Computed properties of CaCuOS (P63mc)

CaCuOS was derived from CaZnOS (P63mc) by replacing Zn by Cu.

How was it computed?
VASP relaxed the cell in PBEsol, with PBE PAW potentials (O, S, Ca_sv, Cu), a 520 eV cutoff, Gaussian smearing of 0.1 eV. A copy was also relaxed with the machine-learned potential MACE-MPA-0 and r2SCAN (GPAW).

Computing times, on virtual CPUs of a shared Intel Xeon server
Method | k-points | One run
PBEsol (VASP) | 11×11×3 | not given
r2SCAN (GPAW) | 11×11×3 | 2.7 min on 6 CPUs
TM (VASP) | 11×11×3 | not given
HSE06 (VASP) | 6×6×2 | not given
MACE-MPA-0 | n/a | under 1 s on 1 CPU
One run is the wall time to compute the 8-atom cell from scratch, at fixed geometry with those k-points, plus any analysis of its bands, orbitals and charges, which differs between methods.

The formation energy's elemental references include the S8 molecule. The density of states is a broadened average over interpolated bands, and can be 20% or more from the value at the Fermi level itself.

Where are the atoms?
data_CaCuOS
_symmetry_space_group_name_H-M 'P63mc'
_symmetry_Int_Tables_number 186
_cell_length_a 3.693
_cell_length_b 3.693
_cell_length_c 10.914
_cell_angle_alpha 90
_cell_angle_beta 90
_cell_angle_gamma 120
loop_
_atom_site_label
_atom_site_fract_x
_atom_site_fract_y
_atom_site_fract_z
O1 0 0 0.0598
S1 0.3333 0.6667 0.3024
Ca1 0.3333 0.6667 0.0026
Cu1 0 0 0.2355

What does the calculation predict?
Property | Method and value
Formation energy (eV/atom) | PBEsol gives −1.530, MACE-MPA-0 gives −1.581, r2SCAN gives −1.627
Volume per atom (Å³) | PBEsol gives 16.11, MACE-MPA-0 gives 16.62, r2SCAN gives 16.54
Bulk modulus (GPa) | PBEsol gives 79, MACE-MPA-0 gives 76
Density of states at E_F (states/eV per atom) | PBEsol gives 0.75, r2SCAN gives 0.74
Shear modulus (GPa) | PBEsol gives 27, MACE-MPA-0 gives 30
Debye temperature from elasticity (K) | PBEsol gives 346, MACE-MPA-0 gives 365
Highest phonon at Γ (cm⁻¹) | PBEsol gives 480, MACE-MPA-0 gives 422

It has no band gap in PBEsol, and the states at the Fermi level are mainly Cu d and S p.

What is known of its stability?
At 0 K, PBEsol finds no imaginary vibration at the zone centre.